Relaxed structures: NaSbTe2

In NaSbTe2, every Na atom was replaced by K, Rb or Cs. Each began in the structure of NaSbTe2, and the atoms and the lattice relaxed within its symmetry.

NaSbTe2 (R3m), relaxed in OFR2 (VASP):
{"group": "R3m", "cell": {"a": 4.327, "c": 23.14}, "sites": [["Na", "3a", 0, 0, 0.9994], ["Sb", "3a", 0, 0, 0.168], ["Te", "3a", 0, 0, 0.5777], ["Te", "3a", 0, 0, 0.7584]]}

KSbTe2 (R3m), relaxed in OFR2 (VASP):
{"group": "R3m", "cell": {"a": 4.411, "c": 24.742}, "sites": [["K", "3a", 0, 0, 0.9997], ["Sb", "3a", 0, 0, 0.8322], ["Te", "3a", 0, 0, 0.235], ["Te", "3a", 0, 0, 0.4296]]}

RbSbTe2 (R3m), relaxed in OFR2 (VASP):
{"group": "R3m", "cell": {"a": 4.447, "c": 25.527}, "sites": [["Rb", "3a", 0, 0, 0.9996], ["Sb", "3a", 0, 0, 0.8322], ["Te", "3a", 0, 0, 0.2322], ["Te", "3a", 0, 0, 0.4325]]}

CsSbTe2 (R3m), relaxed in OFR2 (VASP):
{"group": "R3m", "cell": {"a": 4.476, "c": 26.499}, "sites": [["Cs", "3a", 0, 0, 0.0004], ["Sb", "3a", 0, 0, 0.1678], ["Te", "3a", 0, 0, 0.5645], ["Te", "3a", 0, 0, 0.7708]]}
